Computed properties of Fe6AlSi (P-6m2)

This crystal was derived from Fe6GaGe (P-6m2) by replacing Ge by Si, then replacing Ga by Al.

How was it computed?
PBEsol: plane-wave DFT (VASP), gave the structure
PET-OMat-S: machine-learned potential, relaxed for itself

Computing times, on virtual CPUs of a shared Intel Xeon server
Method | k-points | One run
PBEsol (VASP) | 9×9×10 | not given
MS2 (GPAW) | 9×9×10 | 3 min on 8 CPUs
PET-OMat-S | n/a | under 1 s on 1 CPU
PBEsol+DMFT (w2dynamics) | 12×12×12 | not given
One run is the wall time to compute the 8-atom cell from scratch, at fixed geometry with those k-points, plus any analysis of its bands, orbitals and charges, which differs between methods. DMFT's k-points and times are for primitive cells, which can have fewer atoms, and one run covers its bands and all the iterations of its loop.

The anisotropy is the energy with the spins across an axis, as a mean over such directions, less that with them along it. Here that axis is the crystal's main axis of symmetry. It is the spin-orbit part alone, with no dipolar or shape energy, for a perfectly ordered crystal at 0 K, from the magnetic force theorem on a finer k-mesh than the one listed (in the first method, 15×15×16). In tests on 17 metals, PBEsol gave the measured sign for 16, but came within a factor of two for only 10. Bulk Fe6AlSi was computed with parallel spins. At its relaxed geometry under PBEsol, the lower of two antiparallel starts ends about 50 meV per magnetic atom higher, and no other order was tried.

What does the calculation predict?
Property | PBEsol | PET-OMat-S
Formation energy (eV/atom) | −0.232 | −0.211
Spin moment per atom (μB) | 1.48 | n/a
Volume per atom (Å³) | 11.18 | 11.68
Magnetocrystalline anisotropy (positive for an easy axis), in meV/atom | 0.011 | n/a

It has no band gap in PBEsol, and the states at the Fermi level are mainly Fe d. Dynamical mean-field theory (PBEsol+DMFT in w2dynamics; U = 6.6 eV and J = 0.82 eV on Fe d) describes the paramagnet at 600 K. Such results depend on U and J. The paramagnet is a metal whose quasiparticles are damped, so its mass enhancement is rough. It has a mass enhancement of 2.9 and unscreened d moments of up to 1.2 μB.

What is known of its stability?
At 0 K, PET-OMat-S finds no imaginary vibration in a supercell of 64 atoms.

Where are the atoms?
The crystal is hexagonal (P-6m2). Its primitive cell in JSON:
{"lattice_angstrom": [[-2.5114, 4.3499, 0.0], [-2.5114, -4.3499, 0.0], [0.0, 0.0, 4.0928]], "species": ["Fe", "Fe", "Fe", "Fe", "Fe", "Fe", "Al", "Si"], "fractional": [[0.5028, 0.4972, 0.0], [0.9945, 0.4972, 0.0], [0.5028, 0.0055, 0.0], [0.8281, 0.1719, 0.5], [0.3438, 0.1719, 0.5], [0.8281, 0.6562, 0.5], [0.0, 0.0, 0.0], [0.3333, 0.6667, 0.5]]}